Monoclinic Hf2ZrN4 from first principles

This crystal was built from Hf3N4 (C2/m) by replacing 33.3% of the Hf by Zr in an ordered pattern.

The geometry is from r2SCAN (our DFT code, 500 eV cutoff) under symmetry constraints. Single-point runs followed with the hybrid HSE06 (our DFT code) and the hybrid DSH+SOC (our DFT code). Values from PBEsol (our DFT code) follow a separate relaxation.

Computing times, on virtual CPUs of a shared AMD EPYC server
Method | k-points | One run
r2SCAN (our DFT code) | 9×9×5 | 65 s on 1 CPU
PBEsol (our DFT code) | 9×9×5 | 33 s on 1 CPU
r2SCAN-L (VASP) | 9×9×5 | not given
GLLB-SC (GPAW) | 9×9×5 | not given
HSE06 (our DFT code) | 5×5×3 | 37 s on 1 CPU
DSH+SOC (our DFT code) | 5×5×3 | 2.8 min on 4 CPUs
RPA@r2SCAN (VASP) | n/a | not given
One run is the wall time to compute the 7-atom cell from scratch, at fixed geometry with those k-points, plus any analysis of its bands, orbitals and charges, which differs between methods. One run of DSH+SOC (our DFT code) leaves out the run for its permittivity. The RPA's time for a cell covers about twenty starts of its program, on the primitive cell and several k-meshes, which count as one run.

DSH is the doubly screened hybrid on PBE, with full exact exchange at short range, a share 1/ε∞ at long range, and a range that follows from the valence electrons' density. By the cell's electronic permittivity in r2SCAN, 1/ε∞ is 11.3%.

Monoclinic, C2/m (No. 12), with a = 10.664 Å, b = 3.218 Å, c = 5.629 Å, β = 105.3°
N 4i (0.1557, 0, 0.341), 4i (0.3784, 0, 0.110)
Zr 2a (0, 0, 0)
Hf 4i (0.2287, 0, 0.727)

Hf has 6 N at 2.11 to 2.32 Å; Zr has 6 N at 2.18 to 2.25 Å.

Property | Method and value
Band gap (eV) | r2SCAN gives 1.26, HSE06 gives 1.83, PBEsol gives 0.87, DSH+SOC gives 1.98
Formation energy (eV/atom) | r2SCAN gives −1.847, PBEsol gives −1.712
Volume per atom (Å³) | r2SCAN gives 13.31, PBEsol gives 13.09
Bulk modulus (GPa) | PBEsol gives 203
Harmonic-mean electron mass (m_e) | r2SCAN gives 0.602, PBEsol gives 0.580
Shear modulus (GPa) | PBEsol gives 123
Debye temperature from elasticity (K) | PBEsol gives 515

In r2SCAN the gap is nearly direct; the valence edge is mainly N p; the conduction edge is mainly Zr d, Hf d and N p.

At 0 K, r2SCAN finds no imaginary vibration at the zone centre. The RPA's numerical error is about 5 meV per atom in a crystal with a clear gap and 15 in one without, or at times three times that, so it doesn't resolve smaller differences. Between two structures, the frozen 4f shell of Hf can add up to 5 meV per atom for each 1% by which their volumes differ. In RPA@r2SCAN (VASP), at the r2SCAN geometry, this crystal's formation energy from the elements is −1.691 eV/atom, and its energy of mixing from Hf3N4 and Zr3N4 in the C2/m structure is 2.5 meV/atom.